Computed properties of HfGa5 (Cmmm)

This crystal was modelled from HfAl5 (Cmmm) by replacing Al by Ga.

How was it computed?
Structure relaxed by r2SCAN in our DFT code. Relaxed separately: PBEsol (our DFT code), the machine-learned potential PET-MAD-S 1.6 and vdW-DF3-opt2 (Quantum ESPRESSO).

Computing times, on virtual CPUs of a shared AMD EPYC server
Method | k-points | One run
r2SCAN (our DFT code) | 9×9×9 | 76 s on 1 CPU
PBEsol (our DFT code) | 9×9×9 | 46 s on 1 CPU
vdW-DF3-opt2 (Quantum ESPRESSO) | 9×9×9 | not given
LAK (VASP) | 9×9×9 | not given
HSE06 (our DFT code) | 7×7×7 | 39 s on 6 CPUs
PET-MAD-S 1.6 | n/a | under 1 s on 1 CPU
One run is the wall time to compute the 6-atom cell from scratch, at fixed geometry with those k-points, plus any analysis of its bands, orbitals and charges, which differs between methods.

A machine-learned potential finds that this structure, once disturbed, distorts and gains at least 51 meV per atom. vdW-DF3-opt2 is a nonlocal van der Waals functional of the third generation, whose exchange and kernel were fitted together to molecular dimers. The density of states is a broadened average over interpolated bands, and can be 20% or more from the value at the Fermi level itself.

What does the calculation predict?
Property | Method and value
Formation energy (eV/atom) | r2SCAN gives −0.134, PBEsol gives −0.197, PET-MAD-S 1.6 gives −0.175, vdW-DF3-opt2 gives −0.158
Volume per atom (Å³) | r2SCAN gives 17.11, PBEsol gives 16.89, PET-MAD-S 1.6 gives 17.02, vdW-DF3-opt2 gives 17.45
Density of states at E_F (states/eV per atom) | r2SCAN gives 0.39, PBEsol gives 0.44, vdW-DF3-opt2 gives 0.47
Highest phonon at Γ (cm⁻¹) | r2SCAN gives 215, PBEsol gives 212, PET-MAD-S 1.6 gives 202

It has no band gap in r2SCAN, and the states at the Fermi level are mainly Ga p, Hf d and Ga s. It has none in HSE06 either.

What is known of its stability?
At 0 K, r2SCAN finds no imaginary vibration at the zone centre, though PBEsol finds it unstable against strain.

Where are the atoms?
The crystal is orthorhombic (Cmmm). Its primitive cell in extended XYZ format, in Å:
6
Lattice="0 1.9923 -6.6637 0 1.9923 6.6637 3.8674 0 0" pbc="T T T"
Ga 1.934 1.992 0
Ga 0 1.992 -2.095
Ga 0 1.992 2.095
Ga 1.934 1.992 -4.353
Ga 1.934 1.992 4.353
Hf 0 0 0